Relaxed structures: Cr3Ge

Biaxial strain was applied to Cr3Ge in the (001) plane. Positive strain is tensile. The atoms and the rest of the lattice relaxed, so that the only stress is the imposed one.

Cr3Ge (Pm-3n), relaxed in PBE (GPAW):
{"group": "Pm-3n", "cell": {"a": 4.585}, "sites": [["Cr", "6c", 0, 0.5, 0.25], ["Ge", "2a", 0, 0, 0]]}

Cr3Ge (Pm-3n), -2% biaxial strain in the (001) plane, relaxed in PBE (GPAW):
{"group": "P4_2/mmc", "cell": {"a": 4.493, "c": 4.643}, "sites": [["Cr", "2e", 0, 0, 0.25], ["Cr", "4k", 0.2488, 0.5, 0.5], ["Ge", "2c", 0, 0.5, 0]]}

Cr3Ge (Pm-3n), -1% biaxial strain in the (001) plane, relaxed in PBE (GPAW):
{"group": "P4_2/mmc", "cell": {"a": 4.539, "c": 4.613}, "sites": [["Cr", "2e", 0, 0, 0.25], ["Cr", "4k", 0.2494, 0.5, 0.5], ["Ge", "2c", 0, 0.5, 0]]}

Cr3Ge (Pm-3n), +1% biaxial strain in the (001) plane, relaxed in PBE (GPAW):
{"group": "P4_2/mmc", "cell": {"a": 4.631, "c": 4.558}, "sites": [["Cr", "2e", 0, 0, 0.25], ["Cr", "4k", 0.2507, 0.5, 0.5], ["Ge", "2c", 0, 0.5, 0]]}

Cr3Ge (Pm-3n), +2% biaxial strain in the (001) plane, relaxed in PBE (GPAW):
{"group": "P4_2/mmc", "cell": {"a": 4.677, "c": 4.532}, "sites": [["Cr", "2e", 0, 0, 0.25], ["Cr", "4k", 0.2515, 0.5, 0.5], ["Ge", "2c", 0, 0.5, 0]]}

Cr3Ge (Pm-3n), +2% biaxial strain in the (001) plane, other dimensions held, relaxed in PBE (GPAW):
{"group": "P4_2/mmc", "cell": {"a": 4.677, "c": 4.585}, "sites": [["Cr", "2e", 0, 0, 0.25], ["Cr", "4k", 0.2509, 0.5, 0.5], ["Ge", "2c", 0, 0.5, 0]]}
